Computed properties of Ca2Ni3CuSnSi (P3m1)

This crystal was derived from Ca2Ni3CuSi2 (P3m1) by making a 1 + 1 superlattice of Si and Ge (0001) planes, then replacing Ge by Sn.

The geometry is from r2SCAN (500 eV cutoff) under symmetry constraints. Values from the hybrid HSE06, PBEsol and the machine-learned potential MACE-MPA-0 follow a separate relaxation.

Computing times, on virtual CPUs of a shared AMD EPYC server
Method | k-points | One run
r2SCAN | 11×11×4 | 2.1 min on 1 CPU
PBEsol | 11×11×4 | 79 s on 1 CPU
r2SCAN+rVV10 | 11×11×4 | 1.8 min on 1 CPU
HSE06 | 9×9×3 | 2.6 min on 6 CPUs
MACE-MPA-0 | n/a | under 1 s on 1 CPU
One run is the wall time to compute the 8-atom cell from scratch, at fixed geometry with those k-points, plus any analysis of its bands, orbitals and charges, which differs between methods.

The properties listed below are for a state with no moment on Ni. HSE06 tends to make a metal's bands too wide and its moments too large, so a GGA is often nearer to measurement. The density of states is a broadened average over interpolated bands, and can be 20% or more from the value at the Fermi level itself.

The crystal is trigonal (P3m1). Its primitive cell in extended XYZ format, in Å:
8
Lattice="4.1732 0 0 -2.0866 3.6141 0 0 0 9.8482" pbc="T T T"
Sn 2.087 1.205 2.408
Si 2.087 1.205 7.229
Ca 0 0 9.79
Ca 0 2.409 4.904
Ni 0 0 2.814
Ni 0 0 7.029
Ni 0 2.409 1.979
Cu 0 2.409 7.722

Property | r2SCAN | HSE06 | PBEsol | MACE-MPA-0
Formation energy (eV/atom) | −0.350 | −0.369 | −0.367 | −0.366
Volume per atom (Å³) | 18.57 | 18.71 | 18.16 | 18.98
Bulk modulus (GPa) | 73 | n/a | 71 | 64
Density of states at E_F (states/eV per atom) | 0.51 | 0.41 | 0.54 | n/a
Shear modulus (GPa) | 37 | n/a | 37 | 33
Debye temperature from elasticity (K) | 333 | n/a | 333 | 318
Highest phonon at Γ (cm⁻¹) | n/a | n/a | 297 | 272

It has no band gap in r2SCAN. It has none in HSE06 either.

At 0 K, PBEsol finds no imaginary vibration at the zone centre.